Relaxed structures: Cr2ZnC

In Cr2ZnC, every Cr atom was replaced by Mo or W. Each began in the structure of Cr2ZnC, and the atoms and the lattice relaxed within its symmetry.

Cr2ZnC (R-3m), relaxed in r2SCAN (our DFT code):
{"group": "R-3m", "cell": {"a": 2.815, "c": 19.099}, "sites": [["C", "3b", 0, 0, 0.5], ["Cr", "6c", 0, 0, 0.2214], ["Zn", "3a", 0, 0, 0]]}

Cr2ZnC (R-3m), relaxed in PBEsol (our DFT code):
{"group": "R-3m", "cell": {"a": 2.8, "c": 18.996}, "sites": [["C", "3b", 0, 0, 0.5], ["Cr", "6c", 0, 0, 0.2216], ["Zn", "3a", 0, 0, 0]]}

Cr2ZnC (R-3m), relaxed in vdW-DF (SIESTA):
{"group": "R-3m", "cell": {"a": 2.87, "c": 19.5}, "sites": [["C", "3b", 0, 0, 0.5], ["Cr", "6c", 0, 0, 0.2211], ["Zn", "3a", 0, 0, 0]]}

Mo2ZnC (R-3m), relaxed in PBEsol (our DFT code):
{"group": "R-3m", "cell": {"a": 3.011, "c": 19.942}, "sites": [["C", "3b", 0, 0, 0.5], ["Mo", "6c", 0, 0, 0.2244], ["Zn", "3a", 0, 0, 0]]}

Mo2ZnC (R-3m), relaxed in vdW-DF (SIESTA):
{"group": "R-3m", "cell": {"a": 3.08, "c": 20.351}, "sites": [["C", "3b", 0, 0, 0.5], ["Mo", "6c", 0, 0, 0.2241], ["Zn", "3a", 0, 0, 0]]}

W2ZnC (R-3m), relaxed in PBEsol (our DFT code):
{"group": "R-3m", "cell": {"a": 2.899, "c": 21.176}, "sites": [["C", "3b", 0, 0, 0.5], ["W", "6c", 0, 0, 0.228], ["Zn", "3a", 0, 0, 0]]}

W2ZnC (R-3m), relaxed in vdW-DF (SIESTA):
{"group": "R-3m", "cell": {"a": 2.948, "c": 21.713}, "sites": [["C", "3b", 0, 0, 0.5], ["W", "6c", 0, 0, 0.2279], ["Zn", "3a", 0, 0, 0]]}

Mo2ZnC (R-3m), held on the lattice of Cr2ZnC, relaxed in r2SCAN (our DFT code):
{"group": "R-3m", "cell": {"a": 2.815, "c": 19.098}, "sites": [["C", "3b", 0, 0, 0.5], ["Mo", "6c", 0, 0, 0.2303], ["Zn", "3a", 0, 0, 0]]}

Mo2ZnC (R-3m), held on the lattice of Cr2ZnC, relaxed in PBEsol (our DFT code):
{"group": "R-3m", "cell": {"a": 2.801, "c": 18.994}, "sites": [["C", "3b", 0, 0, 0.5], ["Mo", "6c", 0, 0, 0.2302], ["Zn", "3a", 0, 0, 0]]}

Mo2ZnC (R-3m), held on the lattice of Cr2ZnC, relaxed in vdW-DF (SIESTA):
{"group": "R-3m", "cell": {"a": 2.87, "c": 19.505}, "sites": [["C", "3b", 0, 0, 0.5], ["Mo", "6c", 0, 0, 0.2297], ["Zn", "3a", 0, 0, 0]]}
